Relaxed structures: ZnGeN2

In ZnGeN2 at 12 GPa, every Zn atom was replaced by Mg or Cd. Each began in the structure of ZnGeN2, and the atoms and the lattice relaxed at 12 GPa within its symmetry.

MgGeN2 (R3m), at 12 GPa, relaxed in PBEsol (VASP):
{"group": "R3m", "cell": {"a": 3.121, "c": 15.827}, "sites": [["Ge", "3a", 0, 0, 0.4923], ["Mg", "3a", 0, 0, 0.0028], ["N", "3a", 0, 0, 0.3825], ["N", "3a", 0, 0, 0.8724]]}

CdGeN2 (R3m), at 12 GPa, relaxed in PBEsol (VASP):
{"group": "R3m", "cell": {"a": 3.185, "c": 17.02}, "sites": [["Cd", "3a", 0, 0, 0.0036], ["Ge", "3a", 0, 0, 0.5063], ["N", "3a", 0, 0, 0.1323], ["N", "3a", 0, 0, 0.6078]]}
